Relaxed structures: MgZn4O5

A uniaxial stress strained MgZn4O5 along [001]. Positive strain is tensile. Indices refer to the conventional cell of the ordered crystal (C2/m). On the cubic axes of the simpler crystal in which Mg and Zn aren't told apart, [001] is of the type <111>. The atoms and the rest of the lattice relaxed, so that the only stress is the imposed one.

MgZn4O5 (C2/m), +0.75% uniaxial strain along [001], relaxed in r2SCAN:
{"group": "C2/m", "cell": {"a": 9.981, "b": 3.006, "c": 7.425, "beta": 119.75}, "sites": [["Mg", "2b", 0, 0.5, 0], ["O", "2d", 0, 0.5, 0.5], ["O", "4i", 0.0978, 0, 0.9021], ["O", "4i", 0.1992, 0.5, 0.2976], ["Zn", "4i", 0.1019, 0, 0.4021], ["Zn", "4i", 0.1982, 0.5, 0.8009]]}

MgZn4O5 (C2/m), +0.75% uniaxial strain along [001], relaxed in PBEsol:
{"group": "C2/m", "cell": {"a": 9.977, "b": 3.007, "c": 7.422, "beta": 119.74}, "sites": [["Mg", "2b", 0, 0.5, 0], ["O", "2d", 0, 0.5, 0.5], ["O", "4i", 0.0979, 0, 0.9018], ["O", "4i", 0.1995, 0.5, 0.2979], ["Zn", "4i", 0.1022, 0, 0.4025], ["Zn", "4i", 0.1978, 0.5, 0.8009]]}

MgZn4O5 (C2/m), +0.75% uniaxial strain along [001], relaxed in r2SCAN+D4:
{"group": "C2/m", "cell": {"a": 9.952, "b": 2.997, "c": 7.403, "beta": 119.75}, "sites": [["Mg", "2b", 0, 0.5, 0], ["O", "2d", 0, 0.5, 0.5], ["O", "4i", 0.0977, 0, 0.9022], ["O", "4i", 0.1991, 0.5, 0.2974], ["Zn", "4i", 0.1019, 0, 0.402], ["Zn", "4i", 0.1982, 0.5, 0.801]]}

MgZn4O5 (C2/m), +1.5% uniaxial strain along [001], relaxed in r2SCAN:
{"group": "C2/m", "cell": {"a": 9.985, "b": 3.001, "c": 7.48, "beta": 119.99}, "sites": [["Mg", "2b", 0, 0.5, 0], ["O", "2d", 0, 0.5, 0.5], ["O", "4i", 0.0979, 0, 0.9023], ["O", "4i", 0.1992, 0.5, 0.2976], ["Zn", "4i", 0.1019, 0, 0.402], ["Zn", "4i", 0.198, 0.5, 0.8009]]}

MgZn4O5 (C2/m), +1.5% uniaxial strain along [001], relaxed in PBEsol:
{"group": "C2/m", "cell": {"a": 9.98, "b": 3.001, "c": 7.477, "beta": 119.97}, "sites": [["Mg", "2b", 0, 0.5, 0], ["O", "2d", 0, 0.5, 0.5], ["O", "4i", 0.098, 0, 0.9019], ["O", "4i", 0.1996, 0.5, 0.2979], ["Zn", "4i", 0.1022, 0, 0.4025], ["Zn", "4i", 0.1977, 0.5, 0.8008]]}

MgZn4O5 (C2/m), +1.5% uniaxial strain along [001], relaxed in r2SCAN+D4:
{"group": "C2/m", "cell": {"a": 9.956, "b": 2.992, "c": 7.458, "beta": 119.99}, "sites": [["Mg", "2b", 0, 0.5, 0], ["O", "2d", 0, 0.5, 0.5], ["O", "4i", 0.0978, 0, 0.9024], ["O", "4i", 0.1992, 0.5, 0.2975], ["Zn", "4i", 0.1019, 0, 0.4019], ["Zn", "4i", 0.1981, 0.5, 0.8009]]}

MgZn4O5 (C2/m), +2.25% uniaxial strain along [001], relaxed in r2SCAN:
{"group": "C2/m", "cell": {"a": 9.99, "b": 2.995, "c": 7.535, "beta": 120.22}, "sites": [["Mg", "2b", 0, 0.5, 0], ["O", "2d", 0, 0.5, 0.5], ["O", "4i", 0.0979, 0, 0.9025], ["O", "4i", 0.1993, 0.5, 0.2977], ["Zn", "4i", 0.102, 0, 0.402], ["Zn", "4i", 0.1979, 0.5, 0.8008]]}

MgZn4O5 (C2/m), +2.25% uniaxial strain along [001], relaxed in PBEsol:
{"group": "C2/m", "cell": {"a": 9.984, "b": 2.995, "c": 7.532, "beta": 120.21}, "sites": [["Mg", "2b", 0, 0.5, 0], ["O", "2d", 0, 0.5, 0.5], ["O", "4i", 0.098, 0, 0.9021], ["O", "4i", 0.1997, 0.5, 0.298], ["Zn", "4i", 0.1022, 0, 0.4024], ["Zn", "4i", 0.1975, 0.5, 0.8008]]}

MgZn4O5 (C2/m), +2.25% uniaxial strain along [001], relaxed in r2SCAN+D4:
{"group": "C2/m", "cell": {"a": 9.961, "b": 2.986, "c": 7.513, "beta": 120.22}, "sites": [["Mg", "2b", 0, 0.5, 0], ["O", "2d", 0, 0.5, 0.5], ["O", "4i", 0.0979, 0, 0.9026], ["O", "4i", 0.1992, 0.5, 0.2975], ["Zn", "4i", 0.1019, 0, 0.4019], ["Zn", "4i", 0.1979, 0.5, 0.8009]]}

MgZn4O5 (C2/m), +2.25% uniaxial strain along [001], other dimensions held, relaxed in r2SCAN:
{"group": "C2/m", "cell": {"a": 10.033, "b": 3.012, "c": 7.535, "beta": 120.06}, "sites": [["Mg", "2b", 0, 0.5, 0], ["O", "2d", 0, 0.5, 0.5], ["O", "4i", 0.098, 0, 0.9023], ["O", "4i", 0.1993, 0.5, 0.2978], ["Zn", "4i", 0.102, 0, 0.4021], ["Zn", "4i", 0.1979, 0.5, 0.8008]]}

MgZn4O5 (C2/m), +2.25% uniaxial strain along [001], other dimensions held, relaxed in PBEsol:
{"group": "C2/m", "cell": {"a": 10.029, "b": 3.013, "c": 7.532, "beta": 120.05}, "sites": [["Mg", "2b", 0, 0.5, 0], ["O", "2d", 0, 0.5, 0.5], ["O", "4i", 0.0981, 0, 0.9019], ["O", "4i", 0.1997, 0.5, 0.2982], ["Zn", "4i", 0.1023, 0, 0.4026], ["Zn", "4i", 0.1976, 0.5, 0.8007]]}

MgZn4O5 (C2/m), +2.25% uniaxial strain along [001], other dimensions held, relaxed in r2SCAN+D4:
{"group": "C2/m", "cell": {"a": 10.003, "b": 3.003, "c": 7.513, "beta": 120.06}, "sites": [["Mg", "2b", 0, 0.5, 0], ["O", "2d", 0, 0.5, 0.5], ["O", "4i", 0.0979, 0, 0.9024], ["O", "4i", 0.1992, 0.5, 0.2977], ["Zn", "4i", 0.102, 0, 0.402], ["Zn", "4i", 0.198, 0.5, 0.8008]]}
